Relaxed structures: Zr3PdZn8

One point defect at a time was put into Zr3PdZn8: Zn vacancy (site 1 of 4); Zr vacancy (next to 3 Pd, 12 Zn and 1 Zr). The perfect cell has 36 atoms. Its lattice was held, and the atoms relaxed.

Zr3PdZn8 (Cm), relaxed in r2SCAN:
{"group": "Cm", "cell": {"a": 8.862, "b": 5.116, "c": 8.857, "beta": 109.48}, "sites": [["Pd", "2a", 0.3749, 0, 0.1248], ["Zn", "2a", 0.1852, 0.5, 0.0561], ["Zn", "2a", 0.1852, 0, 0.5557], ["Zn", "2a", 0.4352, 0.5, 0.305], ["Zn", "2a", 0.4361, 0, 0.8054], ["Zn", "4b", 0.1846, 0.2515, 0.8053], ["Zn", "4b", 0.185, 0.2498, 0.3051], ["Zr", "2a", 0.0003, 0, 0.0009], ["Zr", "2a", 0.375, 0.5, 0.6249], ["Zr", "2a", 0.4925, 0, 0.4775]]}

Zr3PdZn8 (Cm), relaxed in PBEsol:
{"group": "Cm", "cell": {"a": 8.795, "b": 5.078, "c": 8.791, "beta": 109.48}, "sites": [["Pd", "2a", 0.3748, 0, 0.1244], ["Zn", "2a", 0.1852, 0.5, 0.0559], ["Zn", "2a", 0.1852, 0, 0.5557], ["Zn", "2a", 0.4352, 0.5, 0.3048], ["Zn", "2a", 0.436, 0, 0.8056], ["Zn", "4b", 0.1847, 0.2513, 0.8055], ["Zn", "4b", 0.1849, 0.2497, 0.3049], ["Zr", "2a", 0, 0, 0], ["Zr", "2a", 0.375, 0.5, 0.625], ["Zr", "2a", 0.493, 0, 0.4789]]}

A neutral Zn vacancy (site 1 of 4) in Zr3PdZn8 (Cm), 36-atom cell, relaxed in r2SCAN:
35
Lattice="2.5582 -1.477 -8.35 0 -8.8618 0 -7.6746 -4.4309 0" pbc="T T T"
Zr -2.593 -10.319 -8.338
Zr -5.118 -5.948 -8.334
Zr 0.034 -5.886 -8.334
Zn 0.002 -8.855 -7.875
Zn -2.564 -4.436 -7.875
Pd -5.12 -11.916 -7.313
Pd -2.474 -7.332 -7.313
Pd -0.085 -2.905 -7.319
Zn -3.867 -9.583 -5.881
Zn -5.113 -7.423 -5.888
Zn 1.314 -5.153 -5.888
Zn -2.584 -11.804 -5.807
Zn -1.302 -9.584 -5.807
Zn 1.279 -9.623 -5.805
Zn 0.023 -7.373 -5.799
Zn -3.836 -5.195 -5.799
Zn -1.259 -5.158 -5.805
Zr -5.117 -11.813 -4.38
Zr -2.561 -7.386 -4.38
Zr 0.004 -2.956 -4.398
Zn -2.565 -10.335 -3.712
Zn -5.123 -5.928 -3.712
Zn 0.014 -5.892 -3.712
Zr -5.128 -8.855 -3.129
Zr 0 -8.878 -3.127
Zr -2.544 -4.423 -3.127
Zn -6.396 -11.086 -1.613
Zn -3.845 -11.071 -1.61
Zn -2.567 -8.859 -1.61
Zn -1.278 -6.656 -1.619
Zn -3.831 -6.641 -1.613
Zn -5.108 -4.427 -1.619
Zn -1.263 -2.224 -1.553
Zn -6.41 -6.656 -1.544
Zn 0.001 -4.413 -1.544

A neutral Zn vacancy (site 1 of 4) in Zr3PdZn8 (Cm), 36-atom cell, relaxed in PBEsol:
35
Lattice="2.5388 -1.4658 -8.2873 0 -8.7945 0 -7.6163 -4.3973 0" pbc="T T T"
Zr -2.562 -10.247 -8.284
Zr 0.023 -5.848 -8.281
Zr 2.537 -1.493 -8.281
Zn 0.002 -8.788 -7.818
Zn -2.544 -4.402 -7.818
Pd -5.08 -11.81 -7.267
Pd -2.467 -7.284 -7.267
Pd -0.071 -2.891 -7.265
Zn -3.837 -9.511 -5.857
Zn -5.076 -7.366 -5.863
Zn 1.303 -5.113 -5.863
Zn -2.56 -11.715 -5.762
Zn 1.268 -9.551 -5.761
Zn -1.29 -9.514 -5.762
Zn 0.021 -7.317 -5.756
Zn -3.808 -5.154 -5.756
Zn -1.249 -5.117 -5.761
Zr -5.078 -11.721 -4.337
Zr -2.544 -7.331 -4.337
Zr 0.006 -2.935 -4.335
Zn -2.545 -10.257 -3.684
Zn -5.087 -5.886 -3.685
Zn 0.015 -5.844 -3.685
Zr -5.088 -8.789 -3.107
Zr 0 -8.809 -3.101
Zr -2.526 -4.39 -3.101
Zn -6.347 -10.999 -1.605
Zn -3.814 -10.989 -1.601
Zn -2.546 -8.792 -1.601
Zn -3.803 -6.593 -1.605
Zn -1.269 -6.603 -1.611
Zn -5.072 -4.394 -1.611
Zn -6.36 -6.605 -1.506
Zn 0.001 -4.381 -1.506
Zn -1.255 -2.207 -1.514

A neutral Zr vacancy (next to 3 Pd, 12 Zn and 1 Zr) in Zr3PdZn8 (Cm), 36-atom cell, relaxed in r2SCAN:
35
Lattice="2.5582 -1.477 -8.35 0 -8.8618 0 -7.6746 -4.4309 0" pbc="T T T"
Zr -2.557 -10.339 -8.341
Zr 0.001 -5.909 -8.341
Zn 0.139 -8.942 -7.896
Zn -5.114 -8.693 -7.904
Zn -2.703 -4.517 -7.904
Pd -5.113 -11.719 -7.261
Pd -2.481 -7.43 -7.258
Pd -0.082 -3.005 -7.261
Zn -2.579 -11.825 -5.833
Zn -3.837 -9.582 -5.832
Zn -1.265 -9.615 -5.824
Zn 1.286 -9.604 -5.795
Zn -5.118 -7.375 -5.808
Zn 0.02 -7.39 -5.824
Zn -3.847 -5.173 -5.808
Zn -1.295 -5.179 -5.832
Zn 1.276 -5.147 -5.833
Zr -5.136 -11.831 -4.36
Zr -2.541 -7.395 -4.367
Zr 0.004 -2.929 -4.36
Zn -2.58 -10.351 -3.723
Zn -5.09 -5.923 -3.714
Zn 0 -5.883 -3.723
Zr -5.113 -8.872 -3.142
Zr -0.012 -8.855 -3.063
Zr -2.548 -4.428 -3.142
Zn -6.392 -6.661 -1.652
Zn -5.102 -4.427 -1.652
Zn -6.383 -11.064 -1.649
Zn -3.832 -11.077 -1.56
Zn -2.574 -8.86 -1.641
Zn -3.839 -6.645 -1.559
Zn -1.288 -6.634 -1.641
Zn 0.002 -4.435 -1.56
Zn -1.285 -2.233 -1.649

A neutral Zr vacancy (next to 3 Pd, 12 Zn and 1 Zr) in Zr3PdZn8 (Cm), 36-atom cell, relaxed in PBEsol:
35
Lattice="2.5388 -1.4658 -8.2873 0 -8.7945 0 -7.6163 -4.3973 0" pbc="T T T"
Zr -2.538 -10.261 -8.285
Zr 0.001 -5.864 -8.285
Zn 0.138 -8.874 -7.836
Zn -5.076 -8.625 -7.844
Zn -2.685 -4.483 -7.844
Pd -5.074 -11.634 -7.217
Pd -2.464 -7.372 -7.214
Pd -0.078 -2.981 -7.217
Zn -2.559 -11.734 -5.791
Zn -3.807 -9.51 -5.791
Zn -1.256 -9.542 -5.781
Zn 1.278 -9.532 -5.751
Zn -5.078 -7.317 -5.765
Zn 0.019 -7.333 -5.781
Zn -3.818 -5.135 -5.765
Zn -1.284 -5.14 -5.791
Zn 1.267 -5.109 -5.791
Zr -5.096 -11.739 -4.313
Zr -2.52 -7.339 -4.317
Zr 0.002 -2.91 -4.313
Zn -2.563 -10.274 -3.696
Zn -5.05 -5.879 -3.684
Zn 0 -5.835 -3.696
Zr -5.075 -8.803 -3.118
Zr -0.009 -8.789 -3.054
Zr -2.53 -4.395 -3.118
Zn -6.339 -10.981 -1.636
Zn -2.551 -8.795 -1.628
Zn -6.342 -6.607 -1.637
Zn -1.275 -6.585 -1.628
Zn -5.066 -4.396 -1.637
Zn -1.276 -2.212 -1.636
Zn -3.804 -10.993 -1.545
Zn -3.81 -6.595 -1.542
Zn 0.002 -4.401 -1.545
